Relaxed structures: Zr2PtGe

Films of Zr2PtGe were cut with (010) or (100) faces. Each has the bulk's composition, and bare surfaces. Indices refer to the conventional cell of the ordered crystal (P21/m). The in-plane lattice was held at the bulk's, and all atoms relaxed.

Zr2PtGe (P21/m), relaxed in PBEsol:
{"group": "P2_1/m", "cell": {"a": 5.439, "b": 3.911, "c": 7.598, "beta": 110.66}, "sites": [["Ge", "2e", 0.3772, 0.25, 0.7029], ["Pt", "2e", 0.1358, 0.75, 0.8003], ["Zr", "2e", 0.2035, 0.75, 0.4225], ["Zr", "2e", 0.275, 0.25, 0.0701]]}

The (010) surface of Zr2PtGe (P21/m), 7.8 Å film, relaxed in r2SCAN:
16
Lattice="7.7394 0.0587 0 -1.9145 5.1287 0 0 0 18.8652" pbc="T T F"
Ge 4.717 1.927 6.358
Pt -0.165 4.605 6.627
Zr -0.028 1.621 6.657
Zr 2.881 4.079 6.762
Pt 5.949 0.73 8.354
Zr 5.827 3.768 8.421
Zr 2.89 1.059 8.471
Ge 1.104 3.175 8.562
Ge 4.721 2.012 10.303
Zr -0.002 1.42 10.444
Zr 2.935 4.128 10.394
Pt -0.124 4.457 10.511
Zr 2.943 1.109 12.103
Pt 5.99 0.583 12.238
Zr 5.853 3.567 12.208
Ge 1.108 3.26 12.508

The (010) surface of Zr2PtGe (P21/m), 7.8 Å film, relaxed in PBEsol:
16
Lattice="7.5981 -0.0002 0 -1.9183 5.0897 0 0 0 18.8652" pbc="T T F"
Ge 4.611 1.881 6.35
Zr 0.015 1.585 6.639
Pt -0.151 4.516 6.608
Zr 2.776 4.002 6.751
Pt 5.834 0.696 8.339
Zr 5.685 3.694 8.407
Zr 2.816 1.031 8.471
Ge 1.044 3.136 8.585
Ge 4.636 1.953 10.28
Zr 2.864 4.059 10.394
Zr -0.005 1.396 10.459
Pt -0.155 4.393 10.526
Zr 2.904 1.087 12.114
Zr 5.664 3.504 12.226
Pt 5.831 0.574 12.257
Ge 1.069 3.209 12.515

The (100) surface of Zr2PtGe (P21/m), 10.2 Å film, relaxed in r2SCAN:
16
Lattice="3.9026 0 0 0 7.7394 0 0 0 21.9291" pbc="T T F"
Ge 2.927 1.027 6.572
Zr 2.927 5.799 7.107
Zr 0.976 2.732 7.471
Pt 0.976 7.481 7.626
Pt 2.927 3.99 9.017
Zr 2.927 0.927 9.506
Zr 0.976 5.808 9.831
Ge 0.976 2.767 10.316
Ge 2.927 6.85 11.613
Zr 2.927 3.809 12.098
Zr 0.976 0.951 12.423
Pt 0.976 5.627 12.912
Pt 2.927 2.136 14.303
Zr 2.927 6.886 14.458
Zr 0.976 3.818 14.822
Ge 0.976 0.851 15.357

The (100) surface of Zr2PtGe (P21/m), 10.2 Å film, relaxed in PBEsol:
16
Lattice="3.9108 0 0 0 7.5981 0 0 0 21.9291" pbc="T T F"
Ge 2.933 1.062 6.61
Zr 2.933 5.692 7.142
Zr 0.978 2.736 7.509
Pt 0.978 7.378 7.615
Pt 2.933 3.931 9.077
Zr 2.933 0.915 9.515
Zr 0.978 5.74 9.828
Ge 0.978 2.72 10.324
Ge 2.933 6.722 11.605
Zr 2.933 3.702 12.101
Zr 0.978 0.928 12.415
Pt 0.978 5.511 12.852
Pt 2.933 2.063 14.314
Zr 2.933 6.706 14.42
Zr 0.978 3.75 14.787
Ge 0.978 0.782 15.319
